Relaxed structures: K3NiO2

One point defect at a time was put into K3NiO2: O vacancy; K vacancy (4-fold site). The perfect cell has 24 atoms. Its lattice was held, and the atoms relaxed.

K3NiO2 (P41212), spin-polarized, relaxed in r2SCAN:
{"group": "P4_12_12", "cell": {"a": 6.024, "c": 13.74}, "sites": [["K", "4a", 0.0557, 0.0557, 0], ["K", "8b", 0.0222, 0.5228, 0.8747], ["Ni", "4a", 0.0037, 0.9963, 0.75], ["O", "8b", 0.199, 0.2112, 0.2384]]}

K3NiO2 (P41212), spin-polarized, relaxed in PBEsol:
{"group": "P4_12_12", "cell": {"a": 5.976, "c": 13.765}, "sites": [["K", "4a", 0.0531, 0.0531, 0], ["K", "8b", 0.0225, 0.4763, 0.6245], ["Ni", "4a", 0.004, 0.996, 0.75], ["O", "8b", 0.199, 0.212, 0.2388]]}

A neutral O vacancy in K3NiO2 (P41212), 24-atom cell, spin-polarized, relaxed in r2SCAN:
23
Lattice="6.0238 0 0 0 6.0238 0 0 0 13.7402" pbc="T T T"
O 1.74 4.203 0.146
K 3.156 0.052 1.603
K 5.728 3.156 1.612
Ni 5.968 0.044 3.444
K 2.571 3.415 3.437
O 4.697 4.832 3.438
K 3.155 0.051 5.279
K 5.726 3.157 5.271
O 1.738 4.203 6.74
K 0.209 0.213 6.94
Ni 2.947 2.948 6.917
O 4.198 1.746 7.169
K 0.132 3.039 8.632
K 3.041 5.796 8.63
O 1.274 1.165 10.311
K 3.401 2.558 10.31
O 4.822 4.703 10.313
Ni 0.024 5.962 10.313
K 0.133 3.038 11.992
K 3.042 5.798 11.994
O 4.201 1.747 13.456
K 0.21 0.212 13.691
Ni 2.95 2.949 13.707

A neutral O vacancy in K3NiO2 (P41212), 24-atom cell, spin-polarized, relaxed in PBEsol:
23
Lattice="5.9764 0 0 0 5.9764 0 0 0 13.7646" pbc="T T T"
O 1.72 4.175 0.154
K 3.122 0.061 1.614
K 5.683 3.124 1.62
Ni 5.933 0.036 3.448
K 2.575 3.376 3.449
O 4.673 4.808 3.449
K 3.119 0.061 5.282
K 5.682 3.12 5.276
O 1.72 4.174 6.741
Ni 2.919 2.923 6.923
K 0.198 0.2 6.954
O 4.169 1.728 7.162
K 0.133 3.016 8.643
K 3.025 5.75 8.638
O 1.263 1.16 10.332
K 3.357 2.553 10.329
O 4.782 4.665 10.329
Ni 0.021 5.919 10.33
K 0.133 3.018 12.017
K 3.027 5.75 12.022
O 4.17 1.728 13.499
K 0.203 0.205 13.705
Ni 2.92 2.924 13.738

A neutral K vacancy (4-fold site) in K3NiO2 (P41212), 24-atom cell, spin-polarized, relaxed in r2SCAN:
23
Lattice="6.0238 0 0 0 6.0238 0 0 0 13.7402" pbc="T T T"
Ni 3.127 3.064 0.013
O 1.893 4.287 0.171
K 3.207 0.164 1.733
K 5.906 3.184 1.724
O 1.155 1.264 3.256
Ni 5.973 0.016 3.451
K 2.56 3.425 3.523
O 4.745 4.808 3.618
K 2.847 0.179 5.121
K 5.785 2.786 5.327
O 1.733 4.277 6.475
Ni 2.803 2.964 6.801
O 3.885 1.645 7.115
K 5.498 5.462 7.272
K 2.559 5.816 8.605
K 3.832 2.544 9.736
O 4.729 5.015 9.945
Ni 0.018 0.035 10.381
O 1.364 1.021 10.809
K 0.321 3.209 11.865
K 3.314 5.908 12.073
O 4.386 1.866 13.629
K 0.509 0.45 13.656

A neutral K vacancy (4-fold site) in K3NiO2 (P41212), 24-atom cell, spin-polarized, relaxed in PBEsol:
23
Lattice="5.9764 0 0 0 5.9764 0 0 0 13.7646" pbc="T T T"
Ni 3.112 3.038 0.058
O 1.887 4.256 0.199
K 3.186 0.163 1.745
K 5.867 3.159 1.737
O 1.153 1.254 3.268
Ni 5.929 0.017 3.45
K 2.578 3.364 3.52
O 4.71 4.774 3.626
K 2.79 0.161 5.148
K 5.74 2.764 5.344
O 1.675 4.261 6.53
Ni 2.767 2.96 6.793
O 3.853 1.641 7.078
K 5.411 5.44 7.275
K 2.467 5.805 8.634
K 4.015 2.539 9.605
O 4.623 5.011 9.887
Ni 5.947 0.008 10.414
O 1.302 0.965 10.921
K 0.412 3.182 11.905
K 3.296 5.871 12.082
K 0.485 0.416 13.668
O 4.353 1.842 13.693
